Ag2ZnCoTeO6 (C2)

Ag2ZnCoTeO6 was modelled from Ag2Zn2TeO6 (C2/m) by replacing 50% of the Zn by Co in an ordered pattern.

How was it computed?
VASP relaxed the cell in r2SCAN, with PBE PAW potentials (O, Co, Zn, Ag, Te), a 520 eV cutoff, Gaussian smearing of 0.1 eV. That geometry also served for the hybrid HSE06 (VASP). A copy was also relaxed with PBEsol (VASP).

Computing times, on virtual CPUs of a shared AMD EPYC server
Method | k-points | One run
r2SCAN (VASP) | 7×7×5 | not given
PBEsol (VASP) | 7×7×5 | not given
r2SCAN+rVV10 (VASP) | 7×7×5 | not given
HSE06 (VASP) | 4×4×3 | not given
PBEsol+DMFT (w2dynamics) | 8×8×6 | 15 min on 8 CPUs
One run is the wall time to compute the 11-atom cell from scratch, at fixed geometry with those k-points, plus any analysis of its bands, orbitals and charges, which differs between methods. DMFT's k-points and times are for primitive cells, which can have fewer atoms, and one run covers its bands and all the iterations of its loop.

Spin-orbit coupling is left out of the properties listed below, though the crystal holds Te. Optical values are for the mean permittivity over polarisations, from direct transitions, broadened by 0.1 eV or more, and lack excitons, local fields and phonons. They have a k-mesh of their own (10×10×8), which can leave them a few per cent off. The onset of absorption is not the band gap. In tests on known crystals, it was typically 23% too low in PBEsol and 8% too low in r2SCAN. Where d or f shells are partly filled, semilocal DFT can put their empty levels several eV too low, or make an insulator a metal, and the spectrum is then far off. In tests on transparent crystals, the index at 589 nm was typically 11% too high in PBEsol and 6% too high in r2SCAN. The spins were started parallel, and another order may lie lower.

Where are the atoms?
The crystal is monoclinic (C2). Its primitive cell in fractional coordinates:
a, b, c = 5.315, 5.315, 6.301 Å; α, β, γ = 94.03°, 94.03°, 119.89°
O 0.3327 0.3311 0.6612
O 0.6689 0.6673 0.3388
O 0.9662 0.2815 0.3323
O 0.0325 0.7182 0.6679
O 0.7185 0.0338 0.6677
O 0.2818 0.9675 0.3321
Co 0.6625 0.3375 0.5
Zn 0.3379 0.6621 0.5
Ag 0.8359 0.1641 0
Ag 0.163 0.837 0
Te 0.0001 0.9999 0.5

What is known of its stability?
At 0 K, the machine-learned potential MACE-MPA-0 finds no imaginary vibration in a supercell of 44 atoms.

What does the calculation predict?
Band gap (eV): r2SCAN gives 0.67, HSE06 gives 2.12, PBEsol gives 0.00
Formation energy (eV/atom): r2SCAN gives −1.023, PBEsol gives −0.825
Spin moment per atom (μB): r2SCAN gives 0.27, HSE06 gives 0.27, PBEsol gives 0.27
Volume per atom (Å³): r2SCAN gives 13.89, PBEsol gives 13.81
Onset of strong absorption (10 per μm), in eV: r2SCAN gives 3.68
Reflectance at 589 nm (%): r2SCAN gives 13.9, PBEsol gives 15.6

In r2SCAN the valence edge is mainly Co d. Dynamical mean-field theory (PBEsol+DMFT in w2dynamics; U = 8.1 eV and J = 0.88 eV on Co d; a static U of 8 eV on O p and 2 eV on Te p) describes the paramagnet at 600 K. Such results depend on U and J, and a gap is typically 0.6 eV off. The paramagnet is an insulator, whose states are 40% Co d just below the gap and 1% just above. It has a gap of about 1.4 eV and unscreened d moments of up to 2.9 μB.